Computed properties of SrThF6 (Fm-3m)

SrThF6 was modelled from CaThF6 (Fm-3m) by replacing Ca by Sr.

How was it computed?
r2SCAN: meta-GGA DFT, gave the structure
HSE06: hybrid DFT, relaxed for itself
PBEsol: plane-wave DFT, relaxed for itself
PET-MAD-S 1.6: machine-learned potential, relaxed for itself

Computing times, on virtual CPUs of a shared AMD EPYC server
Method | k-points | One run
r2SCAN | 5×5×5 | 16 s on 1 CPU
PBEsol | 5×5×5 | 12 s on 1 CPU
r2SCAN+D3(BJ) | 5×5×5 | 12 s on 1 CPU
HSE06 | 3×3×3 | 27 s on 1 CPU
HISS | 3×3×3 | 33 s on 1 CPU
PET-MAD-S 1.6 | n/a | under 1 s on 1 CPU
One run is the wall time to compute the 8-atom cell from scratch, at fixed geometry with those k-points, plus any analysis of its bands, orbitals and charges, which differs between methods. Semilocal runs correct the energies, forces and stresses of HSE06 and HISS for a coarse k-mesh, and a single run's time leaves them out.

Spin-orbit coupling is left out of the properties listed below, though the crystal holds Th. The HSE06 k-mesh is coarse, which can put its gap about 0.05 eV off.

Where are the atoms?
Cubic, Fm-3m (No. 225), with a = 9.311 Å
F 24e (0, 0, 0.260)
Sr 4a (0, 0, 0)
Th 4b (0, 0, 1/2)

Sr has 6 F at 2.42 Å; Th has 6 F at 2.24 Å.

What is known of its stability?
At 0 K, r2SCAN finds no imaginary vibration at the zone centre, though PET-MAD-S 1.6 finds it unstable, with imaginary vibration at the zone centre (down to 67i cm⁻¹).

What does the calculation predict?
Band gap (eV): r2SCAN gives 7.58, HSE06 gives 8.67, PBEsol gives 6.92
Formation energy (eV/atom): r2SCAN gives −4.258, HSE06 gives −4.186, PBEsol gives −3.997, PET-MAD-S 1.6 gives −4.319
Volume per atom (Å³): r2SCAN gives 25.23, HSE06 gives 25.24, PBEsol gives 24.81, PET-MAD-S 1.6 gives 25.03
Mean static permittivity: r2SCAN gives 4.9, PBEsol gives 5.1
Bulk modulus (GPa): HSE06 gives 45, PBEsol gives 47
Harmonic-mean electron mass (m_e): r2SCAN gives 0.668, HSE06 gives 0.663, PBEsol gives 0.662
Long-wavelength refractive index: r2SCAN gives 1.34, PBEsol gives 1.37
Shear modulus (GPa): HSE06 gives 17, PBEsol gives 17

In r2SCAN the gap is indirect; the valence edge is mainly F p; the conduction edge is mainly Sr s and Th s.